Relaxed structures: MnNiS2

The Mn and Ni atoms of MnNiS2 were arranged in different patterns on the sites that they share. All patterns used one cell of 16 atoms with 8 of these sites, and the atoms and the lattice relaxed.

MnNiS2 (P4/mmm), spin-polarized, relaxed in LDA:
{"group": "P4/mmm", "cell": {"a": 3.337, "c": 4.699}, "sites": [["Mn", "1d", 0.5, 0.5, 0.5], ["Ni", "1a", 0, 0, 0], ["S", "1b", 0, 0, 0.5], ["S", "1c", 0.5, 0.5, 0]]}
